Computed properties of RuFeCoGa (F-43m)

The starting structure is a calculated one from the Open Quantum Materials Database.

We optimised the atoms and lattice with plane-wave r2SCAN in our DFT code, keeping the symmetry. We then ran PBEsol+SOC (VASP) on the result. For comparison we relaxed it with the hybrid HSE06 (our DFT code) and PBEsol (VASP).

Computing times, on virtual CPUs of a shared AMD EPYC server
Method | k-points | One run
r2SCAN (our DFT code) | 10×10×10 | 36 s on 1 CPU
r2SCAN (GPAW) | 10×10×10 | not given
PBEsol (VASP) | 10×10×10 | not given
PBEsol+SOC (VASP) | 10×10×10 | not given
r2SCAN+rVV10 (our DFT code) | 10×10×10 | 30 s on 1 CPU
r2SCAN-L (VASP) | 10×10×10 | not given
HISS (our DFT code) | 8×8×8 | 61 s on 6 CPUs
HSE06 (our DFT code) | 8×8×8 | 48 s on 6 CPUs
RPA@PBEsol (VASP) | n/a | not given
PBEsol+DMFT (w2dynamics) | 18×18×18 | not given
One run is the wall time to compute the 4-atom cell from scratch, at fixed geometry with those k-points, plus any analysis of its bands, orbitals and charges, which differs between methods. The RPA's time for a cell covers about twenty starts of its program, on the primitive cell and several k-meshes, which count as one run. DMFT's k-points and times are for primitive cells, which can have fewer atoms, and one run covers its bands and all the iterations of its loop.

r2SCAN tends to overstate a metal's moments. The Fermi velocity is from interpolated bands, which at times puts it 10 to 20% too low. HSE06 tends to make a metal's bands too wide and its moments too large, so a GGA is often nearer to measurement. The density of states is a broadened average over interpolated bands, and can be 20% or more from the value at the Fermi level itself. Bulk RuFeCoGa was computed with parallel spins. At its relaxed geometry under PBEsol, one antiparallel start ends about 45 meV per magnetic atom higher, and no other order was tried.

data_RuFeCoGa
_symmetry_space_group_name_H-M 'F-43m'
_symmetry_Int_Tables_number 216
_cell_length_a 5.844
_cell_length_b 5.844
_cell_length_c 5.844
_cell_angle_alpha 90
_cell_angle_beta 90
_cell_angle_gamma 90
loop_
_atom_site_label
_atom_site_fract_x
_atom_site_fract_y
_atom_site_fract_z
Fe1 0 0 0
Co1 0.25 0.25 0.75
Ga1 0 0 0.5
Ru1 0.25 0.25 0.25

At 0 K, HSE06 finds no imaginary vibration at the zone centre. The RPA's numerical error is about 5 meV per atom in a crystal with a clear gap and 15 in one without (40 in a magnetic metal), or at times three times that, so it doesn't resolve smaller differences. Its formation energies count from magnetic elements whose own energies can be 0.1 to 0.2 eV per atom off. In RPA@PBEsol (VASP), at the r2SCAN geometry and so with some strain energy, this crystal's formation energy from the elements is −0.216 eV/atom.

Property | r2SCAN | HSE06 | PBEsol | PBEsol+SOC
Formation energy (eV/atom) | −0.230 | −0.353 | −0.151 | n/a
Spin moment per atom (μB) | 1.19 | 1.22 | 1.07 | 1.08
Volume per atom (Å³) | 12.48 | 12.75 | 12.19 | n/a
Density of states at E_F (states/eV per atom) | 0.55 | 0.50 | 0.74 | 0.75
Mean Fermi velocity (10⁵ m/s) | 3.3 | n/a | 2.1 | n/a

It has no band gap in r2SCAN, and the states at the Fermi level are mainly Co d and Ru d. It has none in HISS or HSE06 either. Dynamical mean-field theory (PBEsol+DMFT in w2dynamics; U = 7.3 eV and J = 0.88 eV on Co d; U = 6.6 eV and J = 0.82 eV on Fe d; U = 4.7 eV and J = 0.62 eV on Ru d) describes the paramagnet at 600 K. Such results depend on U and J. The paramagnet is a bad metal, in which d electrons of Fe scatter too strongly to form quasiparticles, so it has no mass enhancement. It has unscreened d moments of up to 2.6 μB.